Relaxed structures: Sr2FeO3Cl

Films of Sr2FeO3Cl with (100) faces were cut to different thicknesses. Each has the bulk's composition, and bare surfaces. The in-plane lattice was held at the bulk's, and all atoms relaxed.

Sr2FeO3Cl (P4/nmm), spin-polarized, not the ground state, relaxed in PBEsol:
{"group": "P4/nmm", "origin": 2, "cell": {"a": 3.873, "c": 14.274}, "sites": [["Cl", "2c", 0.25, 0.25, 0.4249], ["Fe", "2c", 0.25, 0.25, 0.2078], ["O", "2c", 0.25, 0.25, 0.0746], ["O", "4f", 0.25, 0.75, 0.2287], ["Sr", "2c", 0.25, 0.25, 0.657], ["Sr", "2c", 0.25, 0.25, 0.9036]]}

The (100) surface of Sr2FeO3Cl (P4/nmm), 3.9 Å film, spin-polarized, not the ground state, relaxed in PBEsol:
14
Lattice="3.8727 0 0 0 14.2749 0 0 0 14.9363" pbc="T T F"
O 0 11.281 5.816
Cl 1.936 7.507 5.939
Fe 1.936 11.593 6.063
O 1.936 13.364 6.654
Sr 1.936 1.493 6.957
O 0 3.508 7.158
Sr 0 9.208 7.256
Sr 1.936 5.067 7.68
O 1.936 10.767 7.778
Sr 0 12.782 7.98
O 0 0.91 8.282
Fe 0 2.682 8.873
Cl 0 6.768 8.997
O 1.936 2.994 9.12

The (100) surface of Sr2FeO3Cl (P4/nmm), 5.8 Å film, spin-polarized, not the ground state, relaxed in PBEsol:
21
Lattice="3.8727 0 0 0 14.2749 0 0 0 16.8726" pbc="T T F"
Cl 1.936 7.853 6.404
O 0 3.347 6.473
Sr 1.936 4.928 6.536
O 0 11.139 6.532
Fe 1.936 11.444 6.634
Sr 1.936 1.377 6.758
O 1.936 13.277 6.798
O 0 1.146 8.436
Fe 0 3.173 8.436
O 1.936 3.294 8.436
Cl 0 5.943 8.436
Sr 0 9.207 8.436
O 1.936 10.779 8.436
Sr 0 12.93 8.436
Sr 1.936 1.377 10.114
O 1.936 13.277 10.075
Fe 1.936 11.444 10.239
Sr 1.936 4.928 10.336
O 0 11.139 10.34
O 0 3.347 10.399
Cl 1.936 7.853 10.468

The (100) surface of Sr2FeO3Cl (P4/nmm), 7.7 Å film, spin-polarized, not the ground state, relaxed in PBEsol:
28
Lattice="3.8727 0 0 0 14.2749 0 0 0 18.8089" pbc="T T F"
Cl 1.936 7.821 6.203
O 0 11.299 6.254
Fe 1.936 11.673 6.407
O 0 3.458 6.754
O 1.936 13.457 6.821
Sr 1.936 1.535 6.938
Sr 1.936 5.012 6.897
Sr 0 9.369 7.843
O 1.936 10.932 8.218
Sr 0 12.975 8.366
O 0 1.185 8.525
Fe 0 3.176 8.685
O 1.936 3.317 8.706
Cl 0 5.986 8.804
Cl 1.936 8.289 10.005
O 0 10.958 10.103
Fe 1.936 11.099 10.124
O 1.936 13.09 10.284
Sr 1.936 1.3 10.443
O 0 3.343 10.591
Sr 1.936 4.906 10.966
Sr 0 9.262 11.912
Sr 0 12.74 11.871
O 0 0.818 11.988
O 1.936 10.816 12.055
Fe 0 2.602 12.402
O 1.936 2.975 12.555
Cl 0 6.454 12.606

The (100) surface of Sr2FeO3Cl (P4/nmm), 9.7 Å film, spin-polarized, not the ground state, relaxed in PBEsol:
35
Lattice="3.8727 0 0 0 14.2749 0 0 0 20.7453" pbc="T T F"
Cl 1.936 7.852 6.29
O 0 3.362 6.523
O 0 11.133 6.486
Sr 1.936 4.911 6.579
Fe 1.936 11.49 6.627
Sr 1.936 1.358 6.868
O 1.936 13.298 6.938
Sr 0 9.254 8.171
Cl 0 6.039 8.449
O 0 1.133 8.489
Fe 0 3.131 8.456
O 1.936 3.281 8.466
O 1.936 10.847 8.462
Sr 0 12.883 8.532
Sr 1.936 1.383 10.373
O 0 3.39 10.373
Sr 1.936 4.99 10.373
Cl 1.936 8.191 10.373
O 0 10.954 10.373
Fe 1.936 11.157 10.373
O 1.936 13.115 10.373
Sr 0 12.883 12.213
O 0 1.133 12.256
Fe 0 3.131 12.289
O 1.936 3.281 12.279
Cl 0 6.039 12.297
O 1.936 10.847 12.283
Sr 0 9.254 12.574
O 1.936 13.298 13.807
Sr 1.936 1.358 13.877
Fe 1.936 11.49 14.119
O 0 3.362 14.222
Sr 1.936 4.911 14.166
O 0 11.133 14.259
Cl 1.936 7.852 14.455
